Relaxed structures: Zr3Ni4Bi2Sb2

In Zr3Ni4Bi2Sb2, one Zr atom in 9 (site 2 of 2) was replaced by V or Nb. All runs used one cell of 33 atoms, in which the atoms and the lattice relaxed.

Zr3Ni4Bi2Sb2 (Fmm2), relaxed in r2SCAN+rVV10:
{"group": "Fmm2", "cell": {"a": 8.624, "b": 8.625, "c": 12.154}, "sites": [["Bi", "8b", 0.25, 0.25, 0.5], ["Ni", "8c", 0, 0.2382, 0.8669], ["Ni", "8d", 0.2382, 0, 0.1331], ["Sb", "4a", 0, 0, 0.2624], ["Sb", "4a", 0, 0, 0.7377], ["Zr", "4a", 0, 0, 0], ["Zr", "8b", 0.25, 0.25, 0.25]]}

V substituting for Zr (site 2 of 2) in Zr3Ni4Bi2Sb2 (Fmm2), 1 in 9, spin-polarized, relaxed in r2SCAN:
33
Lattice="-3.0519 -3.0522 -6.0788 -3.0519 -3.0522 6.0788 -6.0897 12.1948 0" pbc="T T T"
Ni -4.496 -1.614 -4.465
Ni -7.663 7.714 -4.413
Sb -6.099 -0.005 -3.199
Sb -6.099 6.129 -3.18
Zr -3.042 -0.012 -3.05
Zr -6.11 3.054 -3.043
Zr -9.144 6.093 -3.026
Sb -9.102 9.136 -2.885
Ni -7.498 10.697 -1.657
Ni -4.64 1.442 -1.629
Ni -7.558 4.641 -1.611
Ni -10.73 7.544 -1.611
Bi -6.107 -3.055 -0.007
Zr -6.099 -0.005 -0.007
Bi -3.035 -0.031 -0.014
Bi -6.091 3.045 -0.007
Zr -12.177 6.084 0.003
Zr -6.111 6.101 0.003
Bi -6.092 9.145 -0.016
Bi -9.144 6.093 0.059
Ni -4.637 -1.465 1.613
Ni -7.561 1.456 1.613
Ni -4.65 4.657 1.614
Ni -7.573 7.524 1.666
Sb -9.137 9.109 2.899
Zr -3.037 -0.012 3.036
Zr -6.104 3.055 3.029
V -9.144 6.093 3.055
Sb -6.099 -0.005 3.177
Sb -6.134 6.102 3.194
Ni -4.506 1.601 4.45
Ni -7.738 4.541 4.422
Bi -6.112 3.074 6.065

V substituting for Zr (site 2 of 2) in Zr3Ni4Bi2Sb2 (Fmm2), 1 in 9, spin-polarized, relaxed in PBEsol:
33
Lattice="-3.0266 -3.0264 -6.0336 -3.0266 -3.0264 6.0336 -6.0467 12.0991 0" pbc="T T T"
Ni -4.46 -1.603 -4.435
Ni -7.58 7.681 -4.372
Sb -6.051 -0.002 -3.186
Sb -6.052 6.081 -3.169
Zr -3.016 -0.013 -3.024
Zr -6.06 3.034 -3.02
Zr -9.074 6.047 -3.006
Sb -9.037 9.064 -2.85
Ni -4.602 1.431 -1.612
Ni -7.501 4.612 -1.593
Ni -10.647 7.483 -1.593
Ni -7.421 10.591 -1.649
Bi -6.062 -3.028 -0.006
Zr -6.051 -0.002 -0.006
Bi -3.008 -0.044 -0.018
Bi -6.04 3.024 -0.006
Zr -12.088 6.042 0.004
Zr -6.06 6.053 0.004
Bi -6.048 9.074 -0.005
Bi -9.074 6.047 0.054
Ni -4.602 -1.454 1.597
Ni -7.5 1.45 1.597
Ni -4.615 4.625 1.599
Ni -7.542 7.44 1.662
Sb -9.07 9.04 2.865
Zr -3.016 -0.011 3.014
Zr -6.06 3.035 3.009
V -9.074 6.047 3.013
Sb -6.051 -0.002 3.164
Sb -6.085 6.057 3.183
Ni -4.474 1.591 4.421
Ni -7.701 4.53 4.384
Bi -6.068 3.066 6.015

V substituting for Zr (site 2 of 2) in Zr3Ni4Bi2Sb2 (Fmm2), 1 in 9, spin-polarized, relaxed in r2SCAN+rVV10:
33
Lattice="-3.0409 -3.0414 -6.0532 -3.0409 -3.0414 6.0532 -6.0676 12.1513 0" pbc="T T T"
Ni -4.481 -1.608 -4.449
Ni -7.634 7.686 -4.397
Sb -6.077 -0.005 -3.192
Sb -6.077 6.107 -3.171
Zr -3.031 -0.013 -3.037
Zr -6.088 3.044 -3.031
Zr -9.111 6.071 -3.012
Sb -9.069 9.103 -2.867
Ni -4.622 1.438 -1.62
Ni -7.533 4.623 -1.601
Ni -10.689 7.519 -1.601
Ni -7.47 10.656 -1.648
Bi -6.086 -3.044 -0.007
Zr -6.077 -0.005 -0.007
Bi -3.023 -0.034 -0.015
Bi -6.068 3.034 -0.007
Zr -12.133 6.063 0.003
Zr -6.088 6.079 0.003
Bi -6.07 9.112 -0.015
Bi -9.111 6.071 0.059
Ni -4.619 -1.462 1.603
Ni -7.535 1.453 1.603
Ni -4.632 4.64 1.604
Ni -7.547 7.497 1.656
Sb -9.104 9.076 2.882
Zr -3.026 -0.012 3.023
Zr -6.082 3.044 3.016
V -9.111 6.071 3.043
Sb -6.077 -0.005 3.168
Sb -6.112 6.08 3.186
Ni -4.492 1.594 4.434
Ni -7.711 4.527 4.405
Bi -6.09 3.065 6.038

Nb substituting for Zr (site 2 of 2) in Zr3Ni4Bi2Sb2 (Fmm2), 1 in 9, relaxed in r2SCAN:
33
Lattice="-3.0525 -3.0522 -6.0902 -3.0525 -3.0522 6.0902 -6.1067 12.2106 0" pbc="T T T"
Ni -4.5 -1.61 -4.474
Ni -7.665 7.74 -4.427
Sb -6.106 0.001 -3.208
Sb -6.105 6.116 -3.196
Zr -3.049 -0.005 -3.054
Zr -6.108 3.058 -3.049
Zr -9.159 6.106 -3.029
Sb -9.148 9.155 -2.883
Ni -4.647 1.446 -1.631
Ni -7.563 4.658 -1.615
Ni -10.755 7.553 -1.615
Ni -7.513 10.707 -1.647
Bi -6.115 -3.049 -0.008
Zr -6.106 0.001 -0.006
Bi -3.042 -0.025 -0.015
Bi -6.097 3.051 -0.008
Zr -12.205 6.11 0.005
Bi -9.159 6.106 0.023
Zr -6.113 6.102 0.004
Bi -6.106 9.158 0.017
Ni -4.648 -1.459 1.614
Ni -7.563 1.46 1.614
Ni -4.658 4.664 1.616
Ni -7.6 7.524 1.663
Sb -9.161 9.147 2.894
Zr -3.051 -0.004 3.041
Zr -6.109 3.059 3.037
Nb -9.159 6.106 3.052
Sb -6.106 0.001 3.19
Sb -6.117 6.109 3.208
Ni -7.752 4.557 4.443
Ni -4.512 1.607 4.459
Bi -6.117 3.078 6.075

Nb substituting for Zr (site 2 of 2) in Zr3Ni4Bi2Sb2 (Fmm2), 1 in 9, relaxed in PBEsol:
33
Lattice="-3.0308 -3.0305 -6.0472 -3.0308 -3.0305 6.0472 -6.063 12.1232 0" pbc="T T T"
Ni -4.47 -1.599 -4.445
Ni -7.615 7.681 -4.402
Sb -6.062 0 -3.192
Sb -6.061 6.072 -3.181
Zr -3.028 -0.005 -3.031
Zr -6.064 3.035 -3.027
Zr -9.094 6.062 -3.01
Sb -9.083 9.09 -2.855
Ni -4.613 1.436 -1.615
Ni -7.51 4.624 -1.601
Ni -10.677 7.5 -1.601
Ni -7.461 10.634 -1.632
Zr -6.056 -6.058 0.004
Bi -6.072 -3.028 -0.007
Zr -6.062 0 -0.005
Bi -3.021 -0.026 -0.014
Bi -6.053 3.029 -0.007
Bi -9.094 6.062 0.021
Zr -6.068 6.058 0.004
Bi -6.063 9.092 0.015
Ni -4.615 -1.45 1.6
Ni -7.509 1.45 1.6
Ni -4.624 4.63 1.602
Ni -7.541 7.473 1.645
Sb -9.095 9.082 2.866
Zr -3.029 -0.004 3.02
Zr -6.066 3.036 3.017
Nb -9.094 6.062 3.029
Sb -6.062 0 3.177
Sb -6.073 6.065 3.192
Ni -4.48 1.595 4.432
Ni -7.695 4.52 4.415
Bi -6.073 3.057 6.033

Nb substituting for Zr (site 2 of 2) in Zr3Ni4Bi2Sb2 (Fmm2), 1 in 9, relaxed in r2SCAN+rVV10:
33
Lattice="-3.0415 -3.0413 -6.0651 -3.0415 -3.0413 6.0651 -6.085 12.1671 0" pbc="T T T"
Ni -4.486 -1.604 -4.459
Ni -7.638 7.71 -4.413
Sb -6.084 0.001 -3.2
Sb -6.083 6.095 -3.188
Zr -3.038 -0.005 -3.041
Zr -6.086 3.047 -3.036
Zr -9.126 6.084 -3.017
Sb -9.116 9.122 -2.865
Ni -4.628 1.442 -1.622
Ni -7.537 4.64 -1.605
Ni -10.715 7.528 -1.605
Ni -7.488 10.669 -1.637
Bi -6.093 -3.038 -0.007
Zr -6.084 0.001 -0.006
Bi -3.031 -0.025 -0.015
Bi -6.074 3.04 -0.007
Zr -12.162 6.088 0.005
Bi -9.126 6.084 0.022
Zr -6.091 6.08 0.005
Bi -6.085 9.125 0.017
Ni -4.63 -1.456 1.604
Ni -7.538 1.457 1.604
Ni -4.64 4.646 1.607
Ni -7.573 7.5 1.652
Sb -9.128 9.115 2.877
Zr -3.04 -0.004 3.029
Zr -6.088 3.048 3.024
Nb -9.126 6.084 3.039
Sb -6.084 0.001 3.182
Sb -6.095 6.087 3.2
Ni -4.497 1.6 4.443
Ni -7.723 4.541 4.428
Bi -6.095 3.068 6.05
